Relaxed structures: HfTi3Si4

Biaxial strain was applied to HfTi3Si4 in the (001) plane. Positive strain is tensile. Indices refer to the conventional cell of the ordered crystal (Pm). The atoms and the rest of the lattice relaxed, so that the only stress is the imposed one.

HfTi3Si4 (Pm), -1.2% biaxial strain in the (001) plane, relaxed in PBE (VASP):
{"group": "Pm", "cell": {"a": 5.017, "b": 3.636, "c": 6.714, "beta": 90.48}, "sites": [["Hf", "1b", 0.3703, 0.5, 0.3215], ["Si", "1a", 0.1407, 0, 0.5543], ["Si", "1a", 0.3538, 0, 0.032], ["Si", "1b", 0.6506, 0.5, 0.9527], ["Si", "1b", 0.856, 0.5, 0.4613], ["Ti", "1a", 0.6275, 0, 0.6781], ["Ti", "1a", 0.8734, 0, 0.1776], ["Ti", "1b", 0.1277, 0.5, 0.8225]]}

HfTi3Si4 (Pm), +1.2% biaxial strain in the (001) plane, relaxed in PBE (VASP):
{"group": "Pm", "cell": {"a": 5.139, "b": 3.724, "c": 6.577, "beta": 90.54}, "sites": [["Hf", "1b", 0.3704, 0.5, 0.3255], ["Si", "1a", 0.138, 0, 0.5549], ["Si", "1a", 0.3566, 0, 0.0327], ["Si", "1b", 0.6486, 0.5, 0.9518], ["Si", "1b", 0.8578, 0.5, 0.4597], ["Ti", "1a", 0.6278, 0, 0.6748], ["Ti", "1a", 0.8735, 0, 0.1745], ["Ti", "1b", 0.1273, 0.5, 0.8262]]}

HfTi3Si4 (Pm), +2.4% biaxial strain in the (001) plane, relaxed in PBE (VASP):
{"group": "Pm", "cell": {"a": 5.2, "b": 3.768, "c": 6.513, "beta": 90.56}, "sites": [["Hf", "1b", 0.3703, 0.5, 0.3274], ["Si", "1a", 0.1368, 0, 0.5551], ["Si", "1a", 0.3578, 0, 0.0329], ["Si", "1b", 0.6479, 0.5, 0.9514], ["Si", "1b", 0.8586, 0.5, 0.459], ["Ti", "1a", 0.6282, 0, 0.6733], ["Ti", "1a", 0.8733, 0, 0.173], ["Ti", "1b", 0.1271, 0.5, 0.828]]}

HfTi3Si4 (Pm), +2.4% biaxial strain in the (001) plane, other dimensions held, relaxed in PBE (VASP):
{"group": "Pm", "cell": {"a": 5.2, "b": 3.768, "c": 6.643, "beta": 90.52}, "sites": [["Hf", "1b", 0.3704, 0.5, 0.3255], ["Si", "1a", 0.138, 0, 0.5545], ["Si", "1a", 0.3566, 0, 0.0331], ["Si", "1b", 0.6485, 0.5, 0.9519], ["Si", "1b", 0.8579, 0.5, 0.4595], ["Ti", "1a", 0.6279, 0, 0.6749], ["Ti", "1a", 0.8731, 0, 0.1746], ["Ti", "1b", 0.1276, 0.5, 0.826]]}
